NbTaB2 (P4/mmm)

NbTaB2 was modelled from TiTaC2 (P4/mmm; itself made from TaC by substitution) by replacing Ti by Nb, then replacing C by B.

We optimised the atoms and lattice with plane-wave PBE in GPAW, keeping the symmetry. For comparison we relaxed it with the machine-learned potential PET-MAD-S 1.6.

Computing times, on virtual CPUs of a shared server
Method | k-points | One run
PBE (GPAW) | 12×12×8 | 1.8 min on 2 CPUs
SCAN (VASP) | 12×12×8 | not given
PET-MAD-S 1.6 | n/a | under 1 s on 1 CPU
One run is the wall time to compute the 4-atom cell from scratch, at fixed geometry with those k-points, plus any analysis of its bands, orbitals and charges, which differs between methods.

The density of states is a broadened average over interpolated bands, and can be 20% or more from the value at the Fermi level itself. The Fermi velocity is from interpolated bands, which at times puts it 10 to 20% too low.

data_NbTaB2
_symmetry_space_group_name_H-M 'P4/mmm'
_symmetry_Int_Tables_number 123
_cell_length_a 3.255
_cell_length_b 3.255
_cell_length_c 4.603
_cell_angle_alpha 90
_cell_angle_beta 90
_cell_angle_gamma 90
loop_
_atom_site_label
_atom_site_fract_x
_atom_site_fract_y
_atom_site_fract_z
B1 0 0 0.5
B2 0.5 0.5 0
Nb1 0.5 0.5 0.5
Ta1 0 0 0

Property | PBE | PET-MAD-S 1.6
Formation energy (eV/atom) | −0.643 | −0.695
Volume per atom (Å³) | 12.20 | 12.29
Bulk modulus (GPa) | 245 | 241
Density of states at E_F (states/eV per atom) | 0.20 | n/a
Shear modulus (GPa) | 162 | 146
Debye temperature from elasticity (K) | 575 | 547
Mean Fermi velocity (10⁵ m/s) | 5.4 | n/a

It has no band gap in PBE, and the states at the Fermi level are mainly Nb d and Ta d.

At 0 K, PET-MAD-S 1.6 finds no imaginary vibration in a supercell of 32 atoms.